Ca2WSe5 (C2)

Ca2WSe5 was built from Ca2WO5 (C2) by replacing O by Se.

Method
Our DFT code relaxed the cell in r2SCAN, with our DFT code's soft PAW datasets, plane waves to 500 eV, Gaussian smearing of 0.02 eV. That geometry also served for the hybrid HSE06 (VASP). A copy was also relaxed with PBEsol (our DFT code).

Computing times, on virtual CPUs of a shared AMD EPYC server
Method | k-points | One run
r2SCAN (our DFT code) | 5×5×4 | 97 s on 1 CPU
PBEsol (our DFT code) | 5×5×4 | 74 s on 1 CPU
r2SCAN (our DFT code, second run) | 5×5×4 | 50 s on 1 CPU
TASK (VASP) | 5×5×4 | not given
HSE06 (VASP) | 3×3×2 | not given
HISS (our DFT code) | 3×3×2 | 69 s on 1 CPU
One run is the wall time to compute the 8-atom cell from scratch, at fixed geometry with those k-points, plus any analysis of its bands, orbitals and charges, which differs between methods.

The cell's proportions changed by 25% as it relaxed. A machine-learned potential finds that this structure, once disturbed, distorts and gains at least 40 meV per atom. Spin-orbit coupling is left out of the properties listed below, though the crystal holds W.

Properties
Property | Method and value
Band gap (eV) | r2SCAN gives 0.63, HSE06 gives 1.13, PBEsol gives 0.44
Formation energy (eV/atom) | r2SCAN gives −1.119, PBEsol gives −0.915
Volume per atom (Å³) | r2SCAN gives 30.04, PBEsol gives 28.66
Bulk modulus (GPa) | PBEsol gives 25
Harmonic-mean electron mass (m_e) | r2SCAN gives 1.411, PBEsol gives 1.102
Harmonic-mean hole mass (m_e) | r2SCAN gives 1.10, PBEsol gives 1.18

In r2SCAN the gap is indirect; the valence edge is mainly Se p; the conduction edge is mainly W d.

Stability
At 0 K, r2SCAN finds no imaginary vibration at the zone centre, though the machine-learned potential PET-OMAD-S finds it unstable, with imaginary vibration in a supercell of 64 atoms (down to 32i cm⁻¹).

Structure
Monoclinic, C2 (No. 5), with a = 12.505 Å, b = 5.913 Å, c = 8.146 Å, β = 127.1°
Se 2a (0, 0.478, 0), 4c (0.0559, 0.958, 0.329), 4c (0.2423, 0.012, 0.162)
Ca 4c (0.2040, 0.011, 0.771)
W 2a (0, 0.089, 0)

Ca has 6 Se at 2.85 to 3.01 Å; W has 5 Se at 2.30 to 2.51 Å.